Magnetic moments of K2Mn2Ta4O13 (C2/m)

The starting structure is that of K2Fe2Nb4O13 (C2/m), with Fe replaced by Mn, and Nb replaced by Ta.

Method
VASP relaxed the atoms and the lattice in PBE+U, with PBE PAW potentials (O, K_sv, Mn_pv, Ta_pv), a 520 eV cutoff, Gaussian smearing of 0.05 eV, U = 3.9 eV on Mn d and 6×6×3 k-points along the computed cell's own vectors. r2SCAN was run once at that geometry, with no U, from the same starting spins. The spins are collinear and spin–orbit coupling is left out, so no moment has an orbital part. An atom's moment is the part within a sphere round it, so the atoms' moments needn't add up to the cell's. In a test, such moments on V to Ni lay typically 0.2 to 0.4 μB from measured ordered moments. In a test, a search of spin orders like the one below ended with antiparallel spins for three in four known antiferromagnets, and with parallel ones for seven in eight ferromagnets.

Computing times, on virtual CPUs of a shared server
Method | k-points | Work | Runs | Total CPU time
PBE+U (VASP) | 6×6×3 | 1 cell of 21 atoms, relaxed | 3 | 2 h
r2SCAN (VASP) | 6×6×3 | 1 cell of 21 atoms, fixed geometry | 1 | 77 min
A total includes any relaxation, mostly from another method's geometry, and further runs for band edges, spin states, other properties or references, whose cells and meshes can differ.

The PBE+U formation energy is against the pure elements, each relaxed by the same method but with no U on Mn. It includes the fitted corrections of Wang et al. (2021) that the Materials Project uses: −0.687 eV for each O and −1.668 eV for each Mn. In a test on known compounds, such values lay typically 0.05 eV per atom from measured enthalpies, and over 0.18 in one case of ten. It doesn't show whether the crystal is stable against other compounds.

Structure
The crystal is monoclinic (C2/m). Its 21-atom cell in JSON:
{"lattice_angstrom": [[0.0, -3.913, 0.0], [-8.4516, 1.9565, 0.0325], [1.8076, 0.0, -9.4632]], "species": ["O", "O", "O", "O", "O", "O", "O", "O", "O", "O", "O", "O", "O", "K", "K", "Mn", "Mn", "Ta", "Ta", "Ta", "Ta"], "fractional": [[0.6197, 0.2394, 0.6136], [0.3803, 0.7606, 0.3864], [0.0, 0.0, 0.5], [0.7019, 0.4038, 0.9441], [0.2981, 0.5962, 0.0559], [0.1573, 0.3146, 0.4256], [0.8427, 0.6854, 0.5744], [0.0726, 0.1452, 0.801], [0.7794, 0.5587, 0.2595], [0.2206, 0.4413, 0.7405], [0.9274, 0.8548, 0.199], [0.1322, 0.2643, 0.1043], [0.8678, 0.7357, 0.8957], [0.5477, 0.0954, 0.2444], [0.4523, 0.9046, 0.7556], [0.7686, 0.5372, 0.7187], [0.2314, 0.4628, 0.2813], [0.8324, 0.6649, 0.066], [0.8858, 0.7716, 0.4123], [0.1676, 0.3351, 0.934], [0.1142, 0.2284, 0.5877]]}

Spin moments in μB, in the same order of atoms:
PBE+U: 0.02 0.02 0.00 0.02 0.02 0.01 0.01 0.00 0.03 0.03 0.00 0.02 0.02 0.00 0.00 4.60 4.60 0.02 0.03 0.02 0.03
r2SCAN: 0.03 0.03 0.00 0.02 0.02 0.02 0.02 0.00 0.05 0.05 0.00 0.03 0.03 0.00 0.00 4.52 4.52 0.03 0.04 0.03 0.04

Results
Property | Method and value
Net spin moment of the 21-atom cell | PBE+U gives 10.00 μB, r2SCAN gives 10.00 μB
Formation energy | PBE+U gives −2.992 eV/atom
Volume | PBE+U gives 14.89 Å³ per atom

In PBE+U the state given has parallel spins, and a gap at the computed k-points. Its spins started with sizes of 5 μB on Mn. The crystal was first relaxed from a start with parallel spins, and one other pattern of signs was then tried at that geometry. The first state is the one given. The other had antiparallel spins that cancel, and lay within 1 meV per atom of Mn of it, above or below. So small a difference leaves the true order open. The relaxation kept the symmetry of the atoms and their starting spins. Any distortions of under 0.02 Å were then averaged out.